Relaxed structures from a DFT study of interstitial C in ZrO2 (Pca21)

They can include metastable forms and reference structures, such as a clean host or a free molecule. Learned potentials proposed many of the starting structures, and made any amorphous part.

A periodic cell (CO128Zr64, charge +4), relaxed in r2SCAN:
193
Lattice="0 10.1442 10.1948 0 10.1442 -10.1948 -10.5722 10.1442 0" pbc="T T T"
O -1.216 10.366 -8.936
O -3.863 15.039 -8.918
O -6.508 15.416 -8.913
O -9.159 20.093 -8.914
O -1.931 13.03 -8.362
O -7.236 18.093 -8.371
Zr -0.113 9.031 -7.769
Zr -2.806 11.349 -7.658
Zr -5.436 14.047 -7.67
Zr -8.058 16.39 -7.676
O -1.43 10.178 -6.388
O -4.051 14.997 -6.364
O -6.685 15.406 -6.358
O -9.402 20.024 -6.324
O -3.326 12.265 -5.779
O -5.965 13.018 -5.842
O -0.721 12.961 -5.837
O -8.748 17.321 -5.802
O -3.369 17.398 -5.818
O -6.055 18.065 -5.82
O -8.651 22.432 -5.786
O -0.827 7.782 -5.291
Zr -10.248 16.001 -5.261
Zr -2.716 9.089 -5.196
Zr -5.175 11.333 -5.085
Zr -7.674 13.958 -5.093
Zr -2.478 14.015 -5.097
Zr -5.115 16.381 -5.099
Zr -7.784 19.07 -5.09
Zr -10.423 21.455 -5.059
C -0.815 7.632 -4.019
O -1.22 5.265 -3.842
O -3.905 9.947 -3.808
O -6.515 10.314 -3.806
O -1.273 10.277 -3.791
O -3.848 15.012 -3.813
O -9.127 15.07 -3.825
O -6.47 15.364 -3.792
O -1.216 15.386 -3.829
O -3.871 20.08 -3.812
O -6.529 20.433 -3.814
O -9.152 25.146 -3.823
O -9.155 20.063 -3.734
O -10.276 17.516 -3.419
O -1.88 7.892 -3.339
O -4.581 12.32 -3.277
O -7.195 13.008 -3.263
O -1.926 13.022 -3.252
O -4.605 17.393 -3.264
O -7.315 18.04 -3.295
O -1.931 18.094 -3.266
O -7.236 23.168 -3.286
O -9.893 22.423 -3.226
Zr -8.093 11.309 -2.555
Zr -2.805 16.402 -2.561
Zr -0.184 3.854 -2.52
Zr -2.92 6.082 -2.484
Zr -5.466 8.942 -2.529
Zr -2.836 11.365 -2.546
Zr -5.414 14.008 -2.526
Zr -0.152 14.044 -2.548
Zr -7.977 16.326 -2.475
Zr -5.46 19.089 -2.545
Zr -8.06 21.503 -2.527
Zr -0.101 9.27 -2.275
O -1.44 5.256 -1.259
O -4.053 9.948 -1.266
O -6.705 10.328 -1.267
O -4.068 15.04 -1.263
O -9.357 15.061 -1.286
O -1.423 15.419 -1.291
O -4.082 20.081 -1.266
O -6.721 20.453 -1.256
O -9.354 25.19 -1.282
O -1.42 10.414 -1.215
O -6.704 15.38 -1.243
O -9.32 20.233 -1.14
O -8.733 17.507 -0.886
O -3.365 7.256 -0.761
O -0.741 7.991 -0.759
O -6.041 18.051 -0.752
O -0.709 2.891 -0.719
O -5.999 7.957 -0.715
O -8.642 12.336 -0.733
O -3.365 12.349 -0.743
O -5.992 13.021 -0.698
O -0.694 13.084 -0.671
O -3.346 17.405 -0.708
O -0.7 18.126 -0.673
O -8.643 22.532 -0.71
O -3.346 22.462 -0.714
O -6.005 23.154 -0.735
O -8.641 27.551 -0.71
Zr -2.487 3.862 0.03
Zr -5.134 6.269 0.015
Zr -2.511 8.944 0.041
Zr -7.763 8.959 -0.013
Zr -10.404 11.336 -0.028
Zr -5.126 11.317 0.01
Zr -7.768 13.992 0.035
Zr -2.499 14.056 -0.026
Zr -10.423 16.406 0.002
Zr -5.112 16.398 0.014
Zr -7.759 19.1 0.031
Zr -2.491 19.106 0.002
Zr -5.119 21.469 0
Zr -7.761 24.194 0.002
Zr -10.414 26.548 -0.013
Zr -10.411 21.585 0.126
O -1.256 15.418 1.247
O -1.208 5.25 1.282
O -3.872 9.948 1.295
O -6.515 10.328 1.292
O -1.218 10.316 1.301
O -9.15 15.04 1.263
O -3.865 15.016 1.284
O -6.495 15.387 1.288
O -9.121 20.112 1.327
O -3.85 20.098 1.292
O -6.49 20.464 1.288
O -9.167 25.191 1.255
O -4.579 7.266 1.823
O -1.929 7.931 1.808
O -9.854 12.324 1.819
O -4.572 12.325 1.832
O -1.92 12.996 1.802
O -9.833 17.428 1.765
O -4.55 17.41 1.805
O -7.201 18.066 1.793
O -4.553 22.485 1.824
O -7.208 23.173 1.837
O -7.225 13.019 1.855
O -1.897 18.124 1.914
O -9.837 22.474 1.899
O -9.889 27.525 1.9
Zr -0.149 3.88 2.548
Zr -0.211 14.015 2.463
Zr -8.087 16.379 2.55
Zr -2.814 16.404 2.518
Zr -5.472 19.081 2.529
Zr -2.796 6.246 2.563
Zr -5.464 8.955 2.564
Zr -0.149 8.956 2.559
Zr -8.09 11.33 2.573
Zr -2.816 11.304 2.561
Zr -5.431 14.023 2.557
Zr -8.053 21.465 2.584
O -9.22 24.954 3.736
O -1.415 5.227 3.828
O -4.083 9.947 3.837
O -6.739 10.306 3.845
O -1.426 10.332 3.842
O -9.344 15.009 3.82
O -4.03 15.046 3.834
O -6.696 15.394 3.828
O -1.351 15.414 3.776
O -4.131 20.132 3.806
O -6.714 20.442 3.841
O -9.361 20.085 3.851
O -0.723 7.929 4.357
O -3.352 12.323 4.386
O -5.996 13.013 4.38
O -0.683 13.068 4.388
O -8.642 17.393 4.356
O -3.347 17.441 4.352
O -5.991 18.081 4.366
O -8.582 22.404 4.457
Zr -2.48 8.954 5.102
Zr -5.141 11.305 5.109
Zr -7.771 14.028 5.075
Zr -2.481 13.999 5.084
Zr -10.414 16.39 5.097
Zr -5.136 16.388 5.096
Zr -7.785 19.084 5.109
Zr -10.408 21.464 5.101
O -1.219 10.33 6.383
O -3.901 14.966 6.379
O -6.514 15.398 6.37
O -9.158 20.089 6.391
O -4.605 12.294 6.94
O -1.954 13.038 6.932
O -9.86 17.398 6.921
O -4.501 17.414 6.904
O -7.197 18.076 6.926
O -9.864 22.489 6.936
Zr -2.815 11.309 7.641
Zr -5.484 13.993 7.634
Zr -8.099 16.384 7.644
Zr -0.163 8.954 7.651
O -1.434 10.328 8.923
O -4.081 14.998 8.931
O -6.703 15.404 8.926
O -9.349 20.102 8.93

A periodic cell (CO64Zr32, charge +4), relaxed in r2SCAN:
97
Lattice="10.5722 0 0 5.2861 -10.1442 0 5.2861 0 -10.1948" pbc="T T T"
Zr 13.368 -6.219 -10.186
Zr 10.76 -3.885 -10.181
Zr 16.032 -3.86 -10.151
Zr 18.653 -6.158 -10.123
Zr 8.058 -1.162 -10.111
O 19.841 -9.85 -8.987
O 11.956 -0.177 -8.973
O 14.613 -9.901 -8.901
O 11.986 -5.223 -8.915
O 17.277 -5.199 -8.874
O 14.628 -4.862 -8.907
O 9.336 -4.821 -8.912
O 6.66 -0.115 -8.852
O 11.302 -7.873 -8.443
O 16.542 -7.942 -8.363
O 8.656 -7.203 -8.374
O 13.906 -7.221 -8.35
O 11.294 -2.866 -8.346
O 5.981 -2.838 -8.298
O 8.616 -2.115 -8.25
O 13.892 -2.144 -8.345
Zr 4.995 -1.102 -7.894
Zr 18.316 -8.906 -7.667
Zr 10.419 -6.186 -7.691
Zr 15.714 -6.229 -7.663
Zr 10.443 -1.132 -7.694
Zr 13.067 -8.849 -7.607
Zr 13.056 -3.876 -7.638
Zr 7.773 -3.825 -7.599
O 9.169 -9.99 -6.392
O 6.547 -5.274 -6.351
O 11.851 -5.267 -6.365
O 9.197 -4.804 -6.362
O 6.492 -0.578 -6.378
O 11.784 -0.152 -6.366
O 14.438 -9.953 -6.35
O 14.512 -4.81 -6.343
O 15.099 -7.269 -5.89
O 9.834 -7.162 -5.928
O 12.367 -8.062 -5.782
O 7.228 -7.938 -5.83
O 12.657 -2.882 -5.771
O 10.032 -2.202 -5.794
O 7.288 -2.935 -5.619
O 4.916 -1.951 -5.572
C 5.919 -1.144 -5.367
Zr 8.112 -6.209 -5.161
Zr 16.01 -8.908 -5.087
Zr 13.391 -6.279 -5.143
Zr 10.811 -3.957 -5.054
Zr 13.285 -1.1 -5.061
Zr 5.51 -4.045 -5.004
Zr 8.457 -1.293 -5.045
Zr 10.468 -8.6 -4.783
O 6.307 -0.698 -4.222
O 9.292 -10 -3.757
O 14.653 -9.982 -3.776
O 6.723 -5.315 -3.812
O 12.007 -5.313 -3.797
O 9.355 -4.921 -3.804
O 14.629 -4.919 -3.811
O 11.973 -0.185 -3.785
O 8.914 -7.457 -3.526
O 14.018 -7.271 -3.418
O 6.075 -7.919 -3.298
O 3.33 -2.21 -3.258
O 11.284 -2.924 -3.229
O 8.683 -2.189 -3.185
O 11.432 -8.001 -3.129
O 5.93 -3.021 -3.121
Zr 7.766 -8.958 -2.53
Zr 5.138 -6.246 -2.542
Zr 10.43 -6.21 -2.478
Zr 7.764 -3.894 -2.532
Zr 13.058 -3.9 -2.521
Zr 10.464 -1.204 -2.465
Zr 5.02 -1.293 -2.419
Zr 13.295 -8.686 -2.229
O 6.562 -0.131 -1.443
O 6.524 -5.281 -1.25
O 9.169 -4.876 -1.264
O 9.129 -9.976 -1.229
O 14.497 -10.015 -1.245
O 11.809 -5.253 -1.228
O 3.9 -4.894 -1.249
O 1.251 -0.162 -1.223
O 14.932 -7.432 -0.951
O 7.174 -7.881 -0.787
O 9.799 -7.277 -0.765
O 1.95 -2.869 -0.686
O 7.225 -2.884 -0.72
O 12.453 -7.896 -0.565
O 4.567 -2.154 -0.596
O 9.891 -2.142 -0.592
Zr 8.033 -1.169 -0.058
Zr 10.692 -8.967 -0.032
Zr 5.482 -8.905 -0.012

A periodic cell (CO64Zr32), relaxed in r2SCAN:
97
Lattice="10.5722 0 0 5.2861 -10.1442 0 5.2861 0 -10.1948" pbc="T T T"
Zr 10.714 -8.981 -10.191
Zr 16.022 -8.964 -10.19
Zr 16.025 -3.891 -10.194
Zr 18.586 -6.344 -10.117
O 14.648 -9.987 -8.939
O 19.914 -9.981 -8.925
O 12.001 -5.305 -8.896
O 17.278 -5.246 -8.876
O 9.345 -4.908 -8.88
O 14.644 -4.898 -8.926
O 6.714 -0.215 -8.923
O 11.998 -0.192 -8.92
O 16.598 -7.92 -8.418
O 13.948 -7.286 -8.36
O 11.283 -2.868 -8.412
O 8.655 -2.203 -8.429
O 13.935 -2.197 -8.379
O 11.257 -7.984 -8.322
O 8.65 -7.288 -8.315
O 5.999 -2.883 -8.342
Zr 13.046 -8.961 -7.658
Zr 13.021 -3.876 -7.679
Zr 10.414 -1.205 -7.655
Zr 18.329 -8.972 -7.634
Zr 10.404 -6.252 -7.623
Zr 15.69 -6.249 -7.648
Zr 7.785 -3.881 -7.642
Zr 5.112 -1.193 -7.641
O 9.146 -9.939 -6.385
O 14.423 -9.942 -6.381
O 6.488 -5.255 -6.352
O 11.783 -5.237 -6.353
O 14.426 -4.848 -6.389
O 6.507 -0.182 -6.387
O 11.754 -0.144 -6.38
O 9.122 -4.869 -6.337
O 12.477 -2.834 -5.878
O 7.208 -7.927 -5.808
O 12.501 -7.935 -5.84
O 9.845 -7.209 -5.774
O 15.139 -7.233 -5.84
O 7.175 -2.867 -5.781
O 4.557 -2.163 -5.808
O 9.83 -2.191 -5.84
Zr 10.74 -8.904 -5.159
Zr 5.399 -3.898 -5.162
Zr 15.988 -8.923 -5.095
Zr 8.063 -6.219 -5.053
Zr 13.36 -6.227 -5.095
Zr 10.748 -3.872 -5.064
Zr 8.086 -1.175 -5.122
Zr 13.319 -1.143 -5.117
O 9.266 -9.758 -3.876
O 14.639 -4.916 -3.883
O 6.66 -0.172 -3.857
O 14.604 -9.964 -3.833
O 12.027 -5.229 -3.8
O 6.678 -5.127 -3.791
O 9.366 -4.857 -3.8
O 11.935 -0.115 -3.838
O 11.267 -7.954 -3.28
O 5.973 -7.887 -3.265
O 13.923 -7.283 -3.305
O 11.3 -2.834 -3.3
O 8.56 -2.198 -3.269
O 3.266 -1.982 -3.332
O 8.585 -7.172 -3.204
O 5.79 -2.801 -3.089
Zr 5.045 -0.894 -2.653
Zr 7.699 -8.888 -2.557
Zr 13.061 -8.947 -2.568
Zr 10.444 -6.217 -2.554
Zr 10.395 -1.19 -2.568
Zr 5.08 -6.2 -2.5
Zr 7.773 -3.903 -2.469
Zr 13.217 -3.817 -2.495
C 4.895 -3.348 -2.065
O 9.133 -9.954 -1.285
O 14.403 -9.985 -1.283
O 9.167 -4.88 -1.265
O 1.197 -0.211 -1.287
O 6.477 -0.193 -1.284
O 6.603 -5.472 -1.224
O 11.749 -5.251 -1.234
O 3.717 -5.143 -1.184
O 4.667 -2.282 -0.99
O 12.496 -7.996 -0.749
O 4.571 -7.343 -0.705
O 9.881 -7.277 -0.731
O 7.276 -2.965 -0.654
O 1.993 -2.882 -0.677
O 9.877 -2.198 -0.739
O 7.255 -8.049 -0.643
Zr 8.131 -6.304 -0.003
Zr 5.491 -4.033 -0.025
Zr 2.757 -1.151 -0.001
Zr 8.083 -1.205 -0.006

A periodic cell (CO64Zr32, charge -1, atomic moments summing to 0.7 μB), relaxed in r2SCAN:
97
Lattice="10.5722 0 0 5.2861 -10.1442 0 5.2861 0 -10.1948" pbc="T T T"
Zr 18.681 -6.269 -10.19
Zr 10.736 -3.877 -10.175
Zr 13.235 -6.387 -10.064
O 19.939 -9.909 -8.99
O 6.682 -0.197 -8.959
O 14.625 -9.949 -8.947
O 17.282 -5.264 -8.912
O 12.054 -5.079 -8.887
O 14.656 -4.899 -8.884
O 9.33 -4.84 -8.921
O 11.998 -0.178 -8.949
C 11.399 -7.664 -8.837
O 16.556 -7.966 -8.363
O 5.981 -2.88 -8.369
O 8.626 -2.16 -8.353
O 13.935 -2.146 -8.389
O 8.63 -7.219 -8.331
O 11.285 -2.835 -8.345
O 13.901 -7.239 -8.21
Zr 18.358 -8.949 -7.689
Zr 7.75 -3.869 -7.661
Zr 10.426 -1.166 -7.663
Zr 5.14 -1.135 -7.697
Zr 13.069 -9.027 -7.619
O 11.126 -8.138 -7.573
Zr 10.396 -6.171 -7.567
Zr 15.719 -6.247 -7.634
Zr 13.107 -3.84 -7.623
O 14.479 -9.962 -6.393
O 9.188 -9.931 -6.411
O 6.517 -5.251 -6.358
O 6.564 -0.261 -6.367
O 11.837 -0.189 -6.415
O 11.833 -5.262 -6.339
O 14.464 -4.862 -6.346
O 9.141 -4.812 -6.343
O 4.583 -2.191 -5.857
O 7.26 -7.962 -5.832
O 15.206 -7.228 -5.784
O 7.227 -2.893 -5.809
O 12.515 -2.882 -5.794
O 9.896 -2.168 -5.792
O 12.641 -8.058 -5.614
O 9.886 -7.14 -5.64
Zr 16.037 -8.963 -5.139
Zr 10.774 -8.917 -5.141
Zr 13.404 -6.257 -5.084
Zr 8.086 -6.244 -5.08
Zr 5.457 -3.877 -5.091
Zr 10.742 -3.893 -5.074
Zr 8.101 -1.197 -5.104
Zr 13.41 -1.178 -5.141
O 9.377 -9.963 -3.878
O 14.639 -9.964 -3.858
O 11.99 -0.218 -3.887
O 6.717 -5.261 -3.788
O 12.002 -5.272 -3.799
O 9.354 -4.871 -3.777
O 14.651 -4.888 -3.807
O 6.707 -0.192 -3.83
O 5.977 -7.988 -3.334
O 8.619 -7.259 -3.271
O 13.909 -7.238 -3.262
O 5.986 -2.885 -3.266
O 11.283 -2.913 -3.255
O 3.348 -2.192 -3.283
O 8.625 -2.218 -3.279
O 11.234 -7.984 -3.209
Zr 7.786 -8.991 -2.649
Zr 13.039 -8.94 -2.587
Zr 5.133 -1.179 -2.574
Zr 10.386 -1.223 -2.614
Zr 5.129 -6.286 -2.548
Zr 10.36 -6.268 -2.509
Zr 7.766 -3.919 -2.506
Zr 13.059 -3.902 -2.538
O 14.409 -10.015 -1.351
O 1.267 -0.28 -1.362
O 9.147 -9.957 -1.311
O 11.763 -5.278 -1.257
O 3.848 -4.902 -1.262
O 6.501 -0.189 -1.291
O 6.447 -5.272 -1.221
O 9.086 -4.927 -1.225
O 7.185 -7.948 -0.966
O 4.492 -7.346 -0.851
O 12.486 -7.959 -0.715
O 1.946 -2.919 -0.695
O 7.205 -2.863 -0.73
O 4.576 -2.182 -0.728
O 9.863 -2.211 -0.747
O 9.799 -7.271 -0.643
Zr 5.479 -9.036 -0.212
Zr 10.729 -8.963 -0.028
Zr 10.7 -3.922 0
Zr 2.813 -1.203 -0.033
Zr 8.085 -1.175 -0.036

A periodic cell (CO64Zr32, charge +3, atomic moments summing to 0.7 μB), relaxed in r2SCAN:
97
Lattice="10.5722 0 0 5.2861 -10.1442 0 5.2861 0 -10.1948" pbc="T T T"
Zr 10.704 -3.853 -10.184
Zr 16.028 -3.862 -10.151
Zr 13.385 -1.247 -10.153
Zr 13.305 -6.277 -10.11
O 14.657 -4.894 -8.956
O 19.936 -9.961 -8.922
O 14.64 -9.924 -8.93
O 11.98 -5.224 -8.892
O 17.33 -5.241 -8.908
O 9.365 -4.897 -8.927
O 6.714 -0.184 -8.935
O 11.997 -0.18 -8.938
O 11.321 -7.919 -8.434
O 16.611 -7.937 -8.431
O 8.678 -7.279 -8.418
O 6.033 -2.881 -8.37
O 11.304 -2.847 -8.386
O 8.675 -2.183 -8.411
O 13.967 -2.198 -8.379
O 13.912 -7.19 -8.251
Zr 13.07 -8.971 -7.674
Zr 18.362 -8.959 -7.672
Zr 10.42 -6.257 -7.651
Zr 15.795 -6.217 -7.728
Zr 13.055 -3.856 -7.67
Zr 5.157 -1.184 -7.67
Zr 10.419 -1.152 -7.677
Zr 7.811 -3.868 -7.648
O 14.548 -4.788 -6.478
O 14.464 -9.955 -6.369
O 9.188 -9.946 -6.396
O 6.554 -5.267 -6.369
O 9.184 -4.884 -6.371
O 6.533 -0.202 -6.396
O 11.831 -0.207 -6.392
O 11.842 -5.261 -6.342
O 12.517 -7.991 -5.879
O 15.224 -7.272 -5.882
O 7.25 -7.97 -5.827
O 9.878 -7.266 -5.837
O 7.25 -2.872 -5.819
O 12.515 -2.892 -5.823
O 4.603 -2.156 -5.814
O 9.868 -2.187 -5.843
Zr 13.546 -6.27 -5.446
Zr 10.713 -8.999 -5.207
Zr 10.706 -3.843 -5.156
Zr 16.068 -9 -5.121
Zr 8.101 -6.256 -5.109
Zr 5.473 -3.876 -5.127
Zr 8.092 -1.161 -5.114
Zr 13.401 -1.184 -5.136
O 14.616 -4.968 -3.906
O 9.371 -9.905 -3.839
O 14.655 -9.936 -3.795
O 6.72 -5.244 -3.812
O 9.337 -4.839 -3.81
O 11.998 -0.209 -3.834
O 6.693 -0.115 -3.831
C 12.365 -6.833 -3.623
O 12.013 -5.52 -3.617
O 5.923 -7.931 -3.306
O 11.401 -7.726 -3.328
O 8.643 -7.267 -3.262
O 13.618 -7.21 -3.263
O 11.296 -3.003 -3.299
O 5.978 -2.865 -3.291
O 3.344 -2.176 -3.296
O 8.636 -2.147 -3.277
Zr 7.732 -8.965 -2.559
Zr 7.724 -3.828 -2.564
Zr 5.095 -1.172 -2.582
Zr 10.449 -1.246 -2.562
Zr 5.169 -6.196 -2.543
Zr 13.091 -3.823 -2.484
Zr 13.116 -9.178 -2.438
Zr 10.163 -6.132 -2.376
O 9.151 -9.933 -1.295
O 6.442 -5.245 -1.256
O 3.835 -4.913 -1.289
O 1.212 -0.181 -1.29
O 6.52 -0.217 -1.291
O 14.458 -10.055 -1.244
O 11.728 -5.239 -1.218
O 9.025 -4.879 -1.236
O 12.477 -7.97 -0.795
O 7.192 -7.939 -0.753
O 4.509 -7.333 -0.847
O 1.941 -2.847 -0.757
O 4.554 -2.19 -0.782
O 9.864 -2.235 -0.764
O 9.799 -7.26 -0.661
O 7.198 -2.881 -0.725
Zr 5.448 -8.956 -0.01
Zr 10.746 -8.961 -0.009
Zr 13.369 -6.282 -0.012
Zr 2.813 -1.151 -0.014

A periodic cell (CO64Zr32, charge +4), relaxed in r2SCAN:
97
Lattice="10.5722 0 0 5.2861 -10.1442 0 5.2861 0 -10.1948" pbc="T T T"
O 17.221 -5.151 -8.992
O 19.892 -10.019 -8.917
O 14.627 -9.927 -8.92
O 11.964 -5.32 -8.906
O 9.354 -4.912 -8.906
O 14.636 -4.382 -8.867
O 11.994 -0.251 -8.926
O 6.727 -0.195 -8.869
C 14.955 -3.186 -8.507
O 11.278 -8 -8.372
O 16.551 -7.984 -8.401
O 8.607 -7.275 -8.375
O 13.955 -7.087 -8.398
O 11.268 -2.872 -8.365
O 16.19 -2.835 -8.422
O 8.566 -2.215 -8.398
O 14.025 -2.333 -8.26
Zr 18.294 -8.979 -7.677
Zr 13.101 -8.87 -7.647
Zr 10.355 -6.332 -7.65
Zr 7.837 -3.952 -7.623
Zr 10.362 -1.169 -7.645
Zr 15.761 -6.368 -7.532
Zr 12.723 -4.027 -7.457
Zr 5.206 -0.864 -7.483
O 14.427 -9.954 -6.369
O 9.156 -9.887 -6.363
O 6.477 -5.206 -6.379
O 14.374 -4.901 -6.417
O 11.798 -0.214 -6.379
O 11.639 -5.264 -6.31
O 9.081 -4.899 -6.337
O 6.552 -0.035 -6.304
O 7.137 -2.781 -5.981
O 12.496 -7.87 -5.864
O 17.73 -7.932 -5.899
O 4.567 -2.142 -5.874
O 9.829 -7.254 -5.806
O 15.147 -7.299 -5.836
O 9.827 -2.206 -5.845
O 12.428 -2.893 -5.733
Zr 16.023 -9.015 -5.086
Zr 8.045 -6.295 -5.078
Zr 13.377 -6.256 -5.066
Zr 5.443 -3.84 -5.103
Zr 8.091 -1.185 -5.086
Zr 13.386 -1.185 -5.097
Zr 10.736 -8.875 -5.018
Zr 10.634 -3.861 -4.976
O 12.002 -5.254 -3.852
O 9.347 -9.973 -3.829
O 14.647 -9.98 -3.81
O 6.706 -5.25 -3.824
O 9.315 -4.931 -3.781
O 14.672 -4.896 -3.845
O 6.725 -0.18 -3.806
O 11.984 -0.243 -3.815
O 6.03 -7.972 -3.307
O 11.325 -7.958 -3.252
O 8.654 -7.324 -3.296
O 13.955 -7.264 -3.285
O 6.041 -2.866 -3.321
O 3.386 -2.215 -3.327
O 8.68 -2.244 -3.324
O 11.256 -2.978 -3.111
Zr 7.767 -9.015 -2.573
Zr 13.094 -8.959 -2.559
Zr 5.155 -6.278 -2.567
Zr 10.388 -6.306 -2.578
Zr 13.149 -3.929 -2.624
Zr 5.138 -1.189 -2.572
Zr 7.765 -3.899 -2.541
Zr 10.415 -1.203 -2.53
O 11.904 -5.381 -1.384
O 9.176 -9.957 -1.286
O 14.455 -9.979 -1.283
O 6.527 -5.272 -1.273
O 3.902 -4.894 -1.279
O 6.536 -0.208 -1.293
O 9.191 -4.924 -1.24
O 1.235 -0.217 -1.249
O 7.208 -7.989 -0.742
O 12.531 -8.005 -0.696
O 4.59 -7.291 -0.732
O 9.853 -7.272 -0.734
O 1.985 -2.901 -0.749
O 7.221 -2.891 -0.715
O 4.588 -2.191 -0.74
O 9.832 -2.225 -0.696
Zr 10.905 -3.961 -0.346
Zr 8.028 -6.337 -0.072
Zr 8.033 -1.14 -0.106
Zr 5.436 -8.998 -0.008
Zr 10.74 -8.971 -0.042
Zr 13.405 -6.286 -0.022
Zr 5.436 -3.902 -0.014
Zr 2.84 -1.161 -0.01

A periodic cell (CO64Zr32, charge +4), relaxed in HSE06:
97
Lattice="10.5722 0 0 5.2861 -10.1442 0 5.2861 0 -10.1948" pbc="T T T"
Zr 8.078 -1.155 -10.193
O 14.603 -5.013 -8.997
O 14.664 -9.961 -8.862
O 19.937 -9.912 -8.926
O 12.006 -5.78 -8.858
O 17.295 -5.221 -8.901
O 9.331 -4.835 -8.903
O 11.996 -0.201 -8.915
O 6.689 -0.119 -8.917
C 12.307 -6.968 -8.503
O 16.499 -7.914 -8.413
O 8.632 -7.281 -8.374
O 13.529 -7.327 -8.432
O 11.328 -3.038 -8.412
O 5.977 -2.85 -8.395
O 8.65 -2.162 -8.389
O 13.92 -2.175 -8.414
O 11.384 -7.801 -8.255
Zr 5.076 -1.17 -7.669
Zr 18.288 -8.966 -7.634
Zr 15.771 -6.19 -7.612
Zr 7.705 -3.804 -7.644
Zr 10.453 -1.272 -7.637
Zr 13.128 -9.28 -7.476
Zr 13.112 -3.757 -7.503
Zr 10.075 -6.119 -7.447
O 9.142 -9.942 -6.378
O 11.709 -5.216 -6.412
O 14.385 -4.951 -6.38
O 6.5 -0.239 -6.363
O 11.771 -0.173 -6.366
O 14.464 -10.118 -6.301
O 6.417 -5.224 -6.335
O 8.973 -4.901 -6.317
O 15.063 -7.367 -5.982
O 12.494 -7.991 -5.874
O 7.171 -7.922 -5.858
O 9.844 -2.288 -5.879
O 4.502 -2.231 -5.916
O 7.175 -2.868 -5.821
O 12.489 -2.819 -5.844
O 9.779 -7.266 -5.747
Zr 10.748 -8.953 -5.087
Zr 16.022 -8.952 -5.075
Zr 13.384 -6.312 -5.085
Zr 10.732 -3.884 -5.053
Zr 5.404 -3.841 -5.066
Zr 13.388 -1.126 -5.075
Zr 7.999 -6.291 -4.967
Zr 8.094 -1.272 -5.009
O 9.379 -4.91 -3.855
O 14.669 -9.979 -3.799
O 9.359 -9.916 -3.81
O 6.691 -5.2 -3.775
O 12.042 -5.24 -3.836
O 14.652 -4.904 -3.819
O 6.719 -0.16 -3.824
O 12.02 -0.149 -3.809
O 6.047 -7.883 -3.337
O 11.328 -7.915 -3.339
O 13.984 -7.295 -3.331
O 11.327 -2.867 -3.298
O 6.026 -2.806 -3.311
O 3.401 -2.187 -3.322
O 8.699 -2.21 -3.276
O 8.628 -7.188 -3.137
Zr 13.064 -8.949 -2.559
Zr 10.507 -6.217 -2.618
Zr 13.086 -3.862 -2.555
Zr 7.743 -3.831 -2.562
Zr 10.451 -1.191 -2.551
Zr 5.127 -1.133 -2.564
Zr 7.77 -8.935 -2.521
Zr 5.124 -6.246 -2.53
O 9.246 -4.782 -1.383
O 14.456 -9.946 -1.287
O 11.823 -5.238 -1.276
O 3.878 -4.881 -1.266
O 1.225 -0.158 -1.283
O 6.521 -0.173 -1.281
O 9.15 -9.941 -1.242
O 6.544 -5.21 -1.231
O 12.505 -7.936 -0.75
O 9.897 -7.261 -0.763
O 7.194 -2.85 -0.753
O 4.555 -2.171 -0.757
O 7.179 -7.909 -0.717
O 4.564 -7.271 -0.736
O 1.936 -2.842 -0.744
O 9.87 -2.161 -0.719
Zr 8.266 -6.191 -0.337
Zr 5.386 -9.008 -0.107
Zr 5.38 -3.799 -0.065
Zr 10.773 -8.979 0.001
Zr 13.369 -6.245 -0.004
Zr 10.762 -3.859 -0.015
Zr 8.097 -1.177 -0.033
